Relaxed structures: Hf2ZrTaO8

A uniaxial stress strained Hf2ZrTaO8 along [010]. Positive strain is tensile. Indices refer to the conventional cell of the ordered crystal (Amm2). On the tetragonal axes of the simpler crystal in which Ta and Zr aren't told apart, [010] is of the type <100>. The atoms and the rest of the lattice relaxed, so that the only stress is the imposed one.

Hf2ZrTaO8 (Amm2), -1.5% uniaxial strain along [010], relaxed in PBEsol:
{"group": "Amm2", "cell": {"a": 3.596, "b": 7.029, "c": 10.237}, "sites": [["Hf", "4e", 0.5, 0.2475, 0.2496], ["O", "2b", 0.5, 0, 0.1037], ["O", "2b", 0.5, 0, 0.3556], ["O", "2b", 0.5, 0, 0.5942], ["O", "2b", 0.5, 0, 0.8505], ["O", "4d", 0, 0.2426, 0.6485], ["O", "4d", 0, 0.2447, 0.3987], ["Ta", "2a", 0, 0, 0.5023], ["Zr", "2a", 0, 0, 0.0002]]}

Hf2ZrTaO8 (Amm2), -3% uniaxial strain along [010], relaxed in PBEsol:
{"group": "Amm2", "cell": {"a": 3.628, "b": 6.921, "c": 10.265}, "sites": [["Hf", "4e", 0.5, 0.2475, 0.2489], ["O", "2b", 0.5, 0, 0.103], ["O", "2b", 0.5, 0, 0.3563], ["O", "2b", 0.5, 0, 0.5939], ["O", "2b", 0.5, 0, 0.8516], ["O", "4d", 0, 0.2424, 0.649], ["O", "4d", 0, 0.2445, 0.3973], ["Ta", "2a", 0, 0, 0.5037], ["Zr", "2a", 0, 0, 0.0011]]}

Hf2ZrTaO8 (Amm2), -4.5% uniaxial strain along [010], relaxed in PBEsol:
{"group": "Amm2", "cell": {"a": 3.659, "b": 6.814, "c": 10.299}, "sites": [["Hf", "4e", 0.5, 0.2477, 0.2482], ["O", "2b", 0.5, 0, 0.1024], ["O", "2b", 0.5, 0, 0.357], ["O", "2b", 0.5, 0, 0.5936], ["O", "2b", 0.5, 0, 0.8527], ["O", "4d", 0, 0.242, 0.6496], ["O", "4d", 0, 0.2442, 0.3959], ["Ta", "2a", 0, 0, 0.5048], ["Zr", "2a", 0, 0, 0.0019]]}

Hf2ZrTaO8 (Amm2), -4.5% uniaxial strain along [010], other dimensions held, relaxed in PBEsol:
{"group": "Amm2", "cell": {"a": 3.565, "b": 6.814, "c": 10.215}, "sites": [["Hf", "4e", 0.5, 0.2479, 0.2495], ["O", "2b", 0.5, 0, 0.1064], ["O", "2b", 0.5, 0, 0.3607], ["O", "2b", 0.5, 0, 0.5972], ["O", "2b", 0.5, 0, 0.8555], ["O", "4d", 0, 0.242, 0.6459], ["O", "4d", 0, 0.2451, 0.3928], ["Ta", "2a", 0, 0, 0.5027], ["Zr", "2a", 0, 0, 0.0012]]}
